Relaxed structures: Mg2AuAlTe4

In Mg2AuAlTe4, every Au atom was replaced by Li or K. Each began in the structure of Mg2AuAlTe4, and the atoms and the lattice relaxed within its symmetry.

Mg2AuAlTe4 (I-42m), relaxed in HSE06 (VASP):
{"group": "I-42m", "cell": {"a": 6.365, "c": 12.565}, "sites": [["Al", "2b", 0, 0, 0.5], ["Au", "2a", 0, 0, 0], ["Mg", "4d", 0, 0.5, 0.25], ["Te", "8i", 0.2402, 0.2402, 0.6194]]}

Mg2AuAlTe4 (I-42m), relaxed in optPBE-vdW (VASP):
{"group": "I-42m", "cell": {"a": 6.447, "c": 12.628}, "sites": [["Al", "2b", 0, 0, 0.5], ["Au", "2a", 0, 0, 0], ["Mg", "4d", 0, 0.5, 0.25], ["Te", "8i", 0.2398, 0.2398, 0.6205]]}

Mg2LiAlTe4 (I-42m), relaxed in PBEsol (VASP):
{"group": "I-42m", "cell": {"a": 6.402, "c": 12.311}, "sites": [["Al", "2b", 0, 0, 0.5], ["Li", "2a", 0, 0, 0], ["Mg", "4d", 0, 0.5, 0.25], ["Te", "8i", 0.2411, 0.2411, 0.6185]]}

Mg2LiAlTe4 (I-42m), relaxed in r2SCAN (VASP):
{"group": "I-42m", "cell": {"a": 6.433, "c": 12.37}, "sites": [["Al", "2b", 0, 0, 0.5], ["Li", "2a", 0, 0, 0], ["Mg", "4d", 0, 0.5, 0.25], ["Te", "8i", 0.2393, 0.2393, 0.6193]]}

Mg2LiAlTe4 (I-42m), relaxed in optPBE-vdW (VASP):
{"group": "I-42m", "cell": {"a": 6.47, "c": 12.489}, "sites": [["Al", "2b", 0, 0, 0.5], ["Li", "2a", 0, 0, 0], ["Mg", "4d", 0, 0.5, 0.25], ["Te", "8i", 0.2412, 0.2412, 0.6191]]}

Mg2KAlTe4 (I-42m), relaxed in PBEsol (VASP) (doubtful: it relaxed to a cell whose proportions differ from the given one's by over 8%):
{"group": "I-42m", "cell": {"a": 7.377, "c": 9.752}, "sites": [["Al", "2b", 0, 0, 0.5], ["K", "2a", 0, 0, 0], ["Mg", "4d", 0, 0.5, 0.25], ["Te", "8i", 0.2087, 0.2087, 0.6457]]}

Mg2KAlTe4 (I-42m), relaxed in r2SCAN (VASP):
{"group": "I-42m", "cell": {"a": 7.323, "c": 10.274}, "sites": [["Al", "2b", 0, 0, 0.5], ["K", "2a", 0, 0, 0], ["Mg", "4d", 0, 0.5, 0.25], ["Te", "8i", 0.2077, 0.2077, 0.6429]]}

Mg2KAlTe4 (I-42m), relaxed in optPBE-vdW (VASP):
{"group": "I-42m", "cell": {"a": 7.387, "c": 10.304}, "sites": [["Al", "2b", 0, 0, 0.5], ["K", "2a", 0, 0, 0], ["Mg", "4d", 0, 0.5, 0.25], ["Te", "8i", 0.209, 0.209, 0.6426]]}
